Relaxed structures: Si2CGe

A uniaxial stress strained Si2CGe along [11-20]. Positive strain is tensile. Indices refer to the conventional cell of the ordered crystal (R3m). The atoms and the rest of the lattice relaxed, so that the only stress is the imposed one.

Si2CGe (R3m), -0.75% uniaxial strain along [11-20], relaxed in PBE (VASP):
{"group": "Cm", "cell": {"a": 5.952, "b": 3.421, "c": 6.317, "beta": 108.35}, "sites": [["C", "2a", 0.2507, 0.5, 0.2522], ["Ge", "2a", 0.2542, 0, 0.7637], ["Si", "2a", 0.3575, 0.5, 0.5713], ["Si", "2a", 0.3876, 0, 0.1629]]}

Si2CGe (R3m), +0.75% uniaxial strain along [11-20], relaxed in PBE (VASP):
{"group": "Cm", "cell": {"a": 5.971, "b": 3.473, "c": 6.274, "beta": 108.4}, "sites": [["C", "2a", 0.251, 0.5, 0.2526], ["Ge", "2a", 0.2541, 0, 0.7609], ["Si", "2a", 0.3573, 0.5, 0.5742], ["Si", "2a", 0.3876, 0, 0.1623]]}

Si2CGe (R3m), +1.5% uniaxial strain along [11-20], relaxed in PBE (VASP):
{"group": "Cm", "cell": {"a": 5.966, "b": 3.499, "c": 6.259, "beta": 108.33}, "sites": [["C", "2a", 0.2511, 0.5, 0.2528], ["Ge", "2a", 0.2545, 0, 0.7601], ["Si", "2a", 0.3568, 0.5, 0.5749], ["Si", "2a", 0.3876, 0, 0.1622]]}

Si2CGe (R3m), +1.5% uniaxial strain along [11-20], other dimensions held, relaxed in PBE (VASP):
{"group": "Cm", "cell": {"a": 5.971, "b": 3.499, "c": 6.292, "beta": 108.44}, "sites": [["C", "2a", 0.251, 0.5, 0.2532], ["Ge", "2a", 0.2549, 0, 0.7601], ["Si", "2a", 0.3567, 0.5, 0.5746], ["Si", "2a", 0.3874, 0, 0.1621]]}
